Computed properties of Ta2Ir2Al (P4/mbm)

This crystal was derived from Ta2Co2Al (P4/mbm) by replacing Co by Ir.

Method
We optimised the atoms and lattice with plane-wave r2SCAN in VASP, keeping the symmetry. For comparison we relaxed it with PBEsol (Quantum ESPRESSO) and the machine-learned potential MACE-MPA-0.

Computing times, on virtual CPUs of a shared AMD EPYC server
Method | k-points | One run
r2SCAN (VASP) | 4×4×10 | not given
r2SCAN (GPAW) | 4×4×10 | 17 min on 8 CPUs
PBEsol (Quantum ESPRESSO) | 4×4×10 | not given
TASK (VASP) | 4×4×10 | not given
r2SCAN+rVV10 (VASP) | 4×4×10 | not given
MACE-MPA-0 | n/a | under 1 s on 1 CPU
One run is the wall time to compute the 10-atom cell from scratch, at fixed geometry with those k-points, plus any analysis of its bands, orbitals and charges, which differs between methods.

A machine-learned potential finds that this structure, once disturbed, distorts and gains at least 15 meV per atom. The density of states is a broadened average over interpolated bands, and can be 20% or more from the value at the Fermi level itself.

Properties
Property | r2SCAN | PBEsol | MACE-MPA-0
Formation energy (eV/atom) | −0.527 | −0.442 | −0.472
Volume per atom (Å³) | 16.86 | 16.59 | 17.02
Density of states at E_F (states/eV per atom) | 0.47 | 0.49 | n/a

It has no band gap in r2SCAN, and the states at the Fermi level are mainly Ta d and Ir d.

Stability
At 0 K, MACE-MPA-0 finds a vibration that is very soft or unstable.

Structure
{"space_group": "P4/mbm (No. 127)", "abc_angstrom": [7.572, 7.572, 2.94], "angles": [90, 90, 90], "sites": [["Al", "2b", 0, 0, 0.5], ["Ir", "4h", 0.131, 0.369, 0.5], ["Ta", "4g", 0.3351, 0.1649, 0]]}